YInSe3 (Pnma)

YInSe3 was modelled from YInO3 (Pnma) by replacing O by Se.

Method
r2SCAN: meta-GGA DFT (our DFT code), gave the structure
HSE06: hybrid DFT (our DFT code), at the r2SCAN geometry
PBEsol: plane-wave DFT (our DFT code), relaxed for itself
MACE-MPA-0: machine-learned potential, relaxed for itself

Computing times, on virtual CPUs of a shared AMD EPYC server
Method | k-points | One run
r2SCAN (our DFT code) | 3×2×4 | 44 s on 2 CPUs
PBEsol (our DFT code) | 3×2×4 | 57 s on 1 CPU
r2SCAN+D3(BJ)-ATM (our DFT code) | 3×2×4 | 36 s on 2 CPUs
HSE06 (our DFT code) | 2×1×2 | 36 s on 2 CPUs
DD-r2SCANH (VASP) | 2×1×2 | not given
MACE-MPA-0 | n/a | under 1 s on 1 CPU
One run is the wall time to compute the 20-atom cell from scratch, at fixed geometry with those k-points, plus any analysis of its bands, orbitals and charges, which differs between methods. One run of DD-r2SCANH (VASP) leaves out the run for its permittivity.

Structure
The crystal is orthorhombic, Pnma (No. 62), with a = 7.392 Å, b = 10.149 Å, c = 6.768 Å. Its sites are Se 4c (0.054, 3/4, 0.159), 8d (0.324, 0.0743, 0.177); Y 4c (0.110, 1/4, 0.452); In 4a (0, 0, 0). Y has 6 Se at 2.85 to 3.03 Å; In has 6 Se at 2.66 to 2.78 Å.

Properties
Property | Method and value
Band gap (eV) | r2SCAN gives 1.35, HSE06 gives 1.71, PBEsol gives 0.88
Formation energy (eV/atom) | r2SCAN gives −1.371, PBEsol gives −1.139, MACE-MPA-0 gives −1.124
Volume per atom (Å³) | r2SCAN gives 25.39, PBEsol gives 24.42, MACE-MPA-0 gives 25.93
Mean static permittivity | r2SCAN gives 28.9
Harmonic-mean electron mass (m_e) | r2SCAN gives 0.377, PBEsol gives 0.343
Harmonic-mean hole mass (m_e) | r2SCAN gives 0.46, PBEsol gives 0.36
Mean electronic permittivity | r2SCAN gives 9.08
Highest TO phonon at Γ (cm⁻¹) | r2SCAN gives 217, PBEsol gives 214, MACE-MPA-0 gives 186

In r2SCAN the valence edge is mainly Se p; the conduction edge is mainly Se p and In s.

Stability
At 0 K, r2SCAN finds it unstable, with imaginary vibration at the zone centre (down to 39i cm⁻¹).